Relaxed structures: Pb2TeS

The amount of Se in strained Pb2TeS was varied, by putting it in place of one S atom in cells of 28 and 16 atoms. In each cell the atoms and the lattice normal to the strained plane relaxed.

Pb2TeS (R-3m), under -1.5% of biaxial strain in the (0001) plane ({111} on the underlying cubic axes), relaxed in LDA (CP2K):
{"group": "R-3m", "cell": {"a": 4.371, "c": 20.637}, "sites": [["Pb", "6c", 0, 0, 0.259], ["S", "3a", 0, 0, 0], ["Te", "3b", 0, 0, 0.5]]}

Se substituting for S in Pb2TeS (R-3m), under -1.5% of biaxial strain in the (0001) plane ({111} on the underlying cubic axes), 14.3% Se, relaxed in PBE (VASP):
{"group": "R-3", "cell": {"a": 11.566, "c": 22.339}, "sites": [["Pb", "6c", 0, 0, 0.2585], ["Pb", "18f", 0.0467, 0.2375, 0.4084], ["Pb", "18f", 0.0502, 0.244, 0.9238], ["S", "18f", 0.0461, 0.2365, 0.6667], ["Se", "3a", 0, 0, 0], ["Te", "3b", 0, 0, 0.5], ["Te", "18f", 0.0501, 0.2378, 0.1658]]}

Se substituting for S in Pb2TeS (R-3m), under -1.5% of biaxial strain in the (0001) plane ({111} on the underlying cubic axes), 14.3% Se, relaxed in LDA (CP2K):
{"group": "R-3", "cell": {"a": 11.566, "c": 20.892}, "sites": [["Pb", "6c", 0, 0, 0.2586], ["Pb", "18f", 0.0475, 0.2379, 0.408], ["Pb", "18f", 0.0499, 0.2441, 0.9247], ["S", "18f", 0.0461, 0.2372, 0.6668], ["Se", "3a", 0, 0, 0], ["Te", "3b", 0, 0, 0.5], ["Te", "18f", 0.0501, 0.2378, 0.1658]]}

Se substituting for S in Pb2TeS (R-3m), under -1.5% of biaxial strain in the (0001) plane ({111} on the underlying cubic axes), 25% Se, relaxed in PBE (VASP):
{"group": "R-3m", "cell": {"a": 8.743, "c": 22.323}, "sites": [["Pb", "6c", 0, 0, 0.2582], ["Pb", "18h", 0.0047, 0.5023, 0.2573], ["S", "9e", 0, 0.5, 0], ["Se", "3a", 0, 0, 0], ["Te", "3b", 0, 0, 0.5], ["Te", "9d", 0, 0.5, 0.5]]}

Se substituting for S in Pb2TeS (R-3m), under -1.5% of biaxial strain in the (0001) plane ({111} on the underlying cubic axes), 25% Se, relaxed in LDA (CP2K):
{"group": "R-3m", "cell": {"a": 8.743, "c": 20.832}, "sites": [["Pb", "6c", 0, 0, 0.2587], ["Pb", "18h", 0.0046, 0.5023, 0.258], ["S", "9e", 0, 0.5, 0], ["Se", "3a", 0, 0, 0], ["Te", "3b", 0, 0, 0.5], ["Te", "9d", 0, 0.5, 0.5]]}
